Relaxed structures: Pb2HgO2Cl2

Films of Pb2HgO2Cl2 with (010) faces were cut to different thicknesses. Each has the bulk's composition, and bare surfaces. The in-plane lattice was held at the bulk's, and all atoms relaxed.

The (010) surface of Pb2HgO2Cl2 (C2/m), 3.9 Å film, relaxed in r2SCAN (VASP):
14
Lattice="10.0582 -0.0278 0 -1.1299 7.8964 0 0 0 14.9417" pbc="T T F"
Hg 4.464 3.934 6.448
O 2.767 2.824 6.456
O 6.161 5.045 6.456
Cl 9.201 2.176 6.655
Cl -0.272 5.693 6.655
Pb 3.185 0.585 6.938
Pb 5.744 7.283 6.938
Pb 1.279 3.349 8.004
Pb 7.649 4.52 8.004
Cl 5.322 1.731 8.287
Cl 3.607 6.138 8.287
Hg 0 0 8.494
O 1.697 1.111 8.486
O 7.231 6.758 8.486

The (010) surface of Pb2HgO2Cl2 (C2/m), 3.9 Å film, relaxed in PBEsol (VASP):
14
Lattice="9.9506 0.0385 0 -1.0661 7.8128 0 0 0 14.9417" pbc="T T F"
O 2.754 2.815 6.435
O 6.13 5.036 6.435
Hg 4.442 3.926 6.457
Cl 9.101 2.221 6.661
Cl -0.217 5.63 6.661
Pb 3.168 0.58 6.952
Pb 5.717 7.271 6.952
Pb 1.274 3.345 7.99
Pb 7.61 4.506 7.99
Cl 5.292 1.743 8.281
Cl 3.593 6.109 8.281
Hg 0 0 8.485
O 1.688 1.11 8.506
O 7.197 6.741 8.506

The (010) surface of Pb2HgO2Cl2 (C2/m), 5.8 Å film, relaxed in r2SCAN (VASP):
21
Lattice="10.0582 -0.0278 0 -1.1299 7.8964 0 0 0 16.8835" pbc="T T F"
Cl 8.928 1.494 6.376
Cl 0 6.375 6.376
Pb 3.075 0.503 6.56
Hg 4.464 3.934 6.609
Pb 5.853 7.365 6.56
O 2.796 2.834 6.678
O 6.132 5.035 6.678
Hg 0 0 8.442
O 1.963 0.933 8.442
Cl 5.665 1.543 8.442
Pb 1.414 3.266 8.442
Pb 7.514 4.603 8.442
Cl 3.263 6.325 8.442
O 6.966 6.936 8.442
O 2.796 2.834 10.206
O 6.132 5.035 10.206
Pb 3.075 0.503 10.323
Hg 4.464 3.934 10.275
Pb 5.853 7.365 10.323
Cl 8.928 1.494 10.508
Cl 0 6.375 10.508

The (010) surface of Pb2HgO2Cl2 (C2/m), 5.8 Å film, relaxed in PBEsol (VASP):
21
Lattice="9.9506 0.0385 0 -1.0661 7.8128 0 0 0 16.8835" pbc="T T F"
Cl 8.777 1.512 6.396
Cl 0.107 6.339 6.396
Pb 3.092 0.508 6.578
Hg 4.442 3.926 6.604
Pb 5.793 7.343 6.578
O 2.773 2.841 6.657
O 6.112 5.011 6.657
Hg 0 0 8.442
O 1.947 0.958 8.442
Cl 5.587 1.561 8.442
Pb 1.42 3.262 8.442
Pb 7.465 4.589 8.442
Cl 3.297 6.29 8.442
O 6.938 6.893 8.442
O 2.773 2.841 10.227
O 6.112 5.011 10.227
Pb 3.092 0.508 10.305
Hg 4.442 3.926 10.279
Pb 5.793 7.343 10.305
Cl 8.777 1.512 10.487
Cl 0.107 6.339 10.487

The (010) surface of Pb2HgO2Cl2 (C2/m), 7.8 Å film, relaxed in r2SCAN (VASP):
28
Lattice="10.0582 -0.0278 0 -1.1299 7.8964 0 0 0 18.8252" pbc="T T F"
Hg 4.464 3.934 6.504
Cl 9.162 1.935 6.626
O 2.806 2.787 6.551
O 6.123 5.082 6.551
Cl -0.233 5.934 6.626
Pb 3.065 0.526 6.734
Pb 5.863 7.342 6.734
Cl 5.421 1.628 8.242
Pb 1.277 3.305 8.156
Pb 7.651 4.564 8.156
Cl 3.507 6.241 8.242
Hg 0 0 8.534
O 1.834 0.961 8.536
O 7.094 6.908 8.536
O 2.63 2.974 10.289
Hg 4.464 3.934 10.291
O 6.298 4.895 10.289
Cl 9.101 2.279 10.583
Cl -0.173 5.59 10.583
Pb 3.187 0.629 10.669
Pb 5.741 7.239 10.669
Pb 1.399 3.408 12.091
Pb 7.529 4.461 12.091
Cl 5.361 1.971 12.199
Cl 3.567 5.897 12.199
Hg 0 0 12.322
O 1.659 1.147 12.275
O 7.27 6.721 12.275

The (010) surface of Pb2HgO2Cl2 (C2/m), 7.8 Å film, relaxed in PBEsol (VASP):
28
Lattice="9.9506 0.0385 0 -1.0661 7.8128 0 0 0 18.8252" pbc="T T F"
Hg 4.442 3.926 6.538
O 2.79 2.779 6.555
O 6.094 5.072 6.555
Cl 9.007 1.976 6.682
Cl -0.122 5.875 6.682
Pb 3.066 0.515 6.764
Pb 5.819 7.336 6.764
Pb 1.262 3.287 8.167
Pb 7.623 4.564 8.167
Cl 5.359 1.634 8.272
Cl 3.526 6.218 8.272
Hg 0 0 8.539
O 1.83 0.953 8.562
O 7.055 6.899 8.562
O 2.613 2.973 10.263
Hg 4.442 3.926 10.286
O 6.272 4.878 10.263
Cl 9.034 2.331 10.553
Cl -0.149 5.521 10.553
Pb 3.18 0.639 10.658
Pb 5.704 7.213 10.658
Cl 5.386 1.988 12.143
Pb 1.377 3.411 12.061
Pb 7.508 4.441 12.061
Cl 3.498 5.864 12.143
Hg 0 0 12.287
O 1.652 1.146 12.27
O 7.232 6.705 12.27

The (010) surface of Pb2HgO2Cl2 (C2/m), 9.7 Å film, relaxed in r2SCAN (VASP):
35
Lattice="10.0582 -0.0278 0 -1.1299 7.8964 0 0 0 20.767" pbc="T T F"
O 2.758 2.866 6.53
Hg 4.464 3.934 6.469
O 6.17 5.003 6.53
Pb 3.016 0.644 6.602
Cl 9.3 1.955 6.601
Cl -0.372 5.914 6.601
Pb 5.912 7.225 6.602
Cl 5.429 1.623 8.142
Cl 3.5 6.245 8.142
Pb 1.281 3.358 8.26
Pb 7.647 4.51 8.26
Hg 0 0 8.457
O 1.875 1.007 8.468
O 7.053 6.861 8.468
Pb 3.191 0.694 10.383
Cl 9.189 2.036 10.383
O 2.705 2.955 10.383
Hg 4.464 3.934 10.383
O 6.223 4.914 10.383
Cl -0.261 5.833 10.383
Pb 5.737 7.175 10.383
Hg 0 0 12.31
O 1.875 1.007 12.299
O 7.053 6.861 12.299
Pb 1.281 3.358 12.507
Pb 7.647 4.51 12.507
Cl 5.429 1.623 12.625
Cl 3.5 6.245 12.625
Pb 3.016 0.644 14.165
Cl 9.3 1.955 14.166
O 2.758 2.866 14.237
O 6.17 5.003 14.237
Cl -0.372 5.914 14.166
Pb 5.912 7.225 14.165
Hg 4.464 3.934 14.298

The (010) surface of Pb2HgO2Cl2 (C2/m), 9.7 Å film, relaxed in PBEsol (VASP):
35
Lattice="9.9506 0.0385 0 -1.0661 7.8128 0 0 0 20.767" pbc="T T F"
O 2.743 2.857 6.543
Hg 4.442 3.926 6.505
O 6.142 4.994 6.543
Pb 3.023 0.636 6.642
Pb 5.862 7.215 6.642
Cl 9.146 2.008 6.673
Cl -0.261 5.844 6.673
Cl 5.378 1.63 8.175
Cl 3.507 6.221 8.175
Pb 1.261 3.348 8.282
Pb 7.623 4.504 8.282
Hg 0 0 8.479
O 1.865 1.005 8.495
O 7.019 6.847 8.495
Pb 3.195 0.707 10.383
Cl 9.147 2.122 10.383
O 2.682 2.966 10.383
Hg 4.442 3.926 10.383
O 6.203 4.885 10.383
Cl -0.263 5.73 10.383
Pb 5.689 7.145 10.383
Hg 0 0 12.288
O 1.865 1.005 12.272
O 7.019 6.847 12.272
Pb 1.261 3.348 12.485
Pb 7.623 4.504 12.485
Cl 5.378 1.63 12.592
Cl 3.507 6.221 12.592
Pb 3.023 0.636 14.125
Cl 9.146 2.008 14.094
Cl -0.261 5.844 14.094
Pb 5.862 7.215 14.125
O 2.743 2.857 14.224
O 6.142 4.994 14.224
Hg 4.442 3.926 14.262
